Crystal record: Pt3Pd3Ag3InGa2 (Cmm2)

Pt3Pd3Ag3InGa2 was built from PtPdAgGa (P4mm) by replacing 33.3% of the Ga by In in an ordered pattern.

The DFT code relaxed the cell in PBEsol, with the DFT code's soft PAW datasets, plane waves to 420 eV, Gaussian smearing of 0.1 eV. A copy was also relaxed with the hybrid HSE06 and the machine-learned potential PET-MAD-S 1.6.

Computing times, on virtual CPUs of a shared AMD EPYC server
Method | k-points | One run
PBEsol | 8×8×5 | 2.1 min on 1 CPU
r2SCAN | 8×8×5 | 2.6 min on 1 CPU
HSE06 | 8×8×5 | 1.7 min on 16 CPUs
PET-MAD-S 1.6 | n/a | under 1 s on 1 CPU
One run is the wall time to compute the 12-atom cell from scratch, at fixed geometry with those k-points, plus any analysis of its bands, orbitals and charges, which differs between methods.

HSE06 tends to make a metal's bands too wide and its moments too large, so a GGA is often nearer to measurement. The density of states is a broadened average over interpolated bands, and can be 20% or more from the value at the Fermi level itself.

data_Pt3Pd3Ag3InGa2
_symmetry_space_group_name_H-M 'Cmm2'
_symmetry_Int_Tables_number 35
_cell_length_a 4.149
_cell_length_b 12.411
_cell_length_c 7.204
_cell_angle_alpha 90
_cell_angle_beta 90
_cell_angle_gamma 90
loop_
_atom_site_label
_atom_site_fract_x
_atom_site_fract_y
_atom_site_fract_z
In1 0 0.5 0.213
Ga1 0 0.1667 0.2191
Pd1 0 0 0.9828
Pd2 0 0.328 0.9922
Ag1 0 0.5 0.7211
Ag2 0 0.1664 0.7212
Pt1 0 0 0.4531
Pt2 0 0.3293 0.4463

Property | Method and value
Formation energy (eV/atom) | PBEsol gives −0.360, HSE06 gives −0.493, PET-MAD-S 1.6 gives −0.402
Volume per atom (Å³) | PBEsol gives 15.46, HSE06 gives 15.90, PET-MAD-S 1.6 gives 15.88
Bulk modulus (GPa) | PBEsol gives 168, PET-MAD-S 1.6 gives 134
Density of states within 0.4 eV of E_F (states/eV per atom) | PBEsol gives 0.28, HSE06 gives 0.24
Shear modulus (GPa) | PBEsol gives 50, PET-MAD-S 1.6 gives 45
Debye temperature from elasticity (K) | PBEsol gives 262, PET-MAD-S 1.6 gives 249

It has no band gap in PBEsol. It has none in HSE06 either.

At 0 K, PBEsol finds no imaginary vibration at the zone centre. Its PBEsol energy of mixing from PtPdAgGa and PtPdAgIn in the P4mm structure is +22 meV/atom.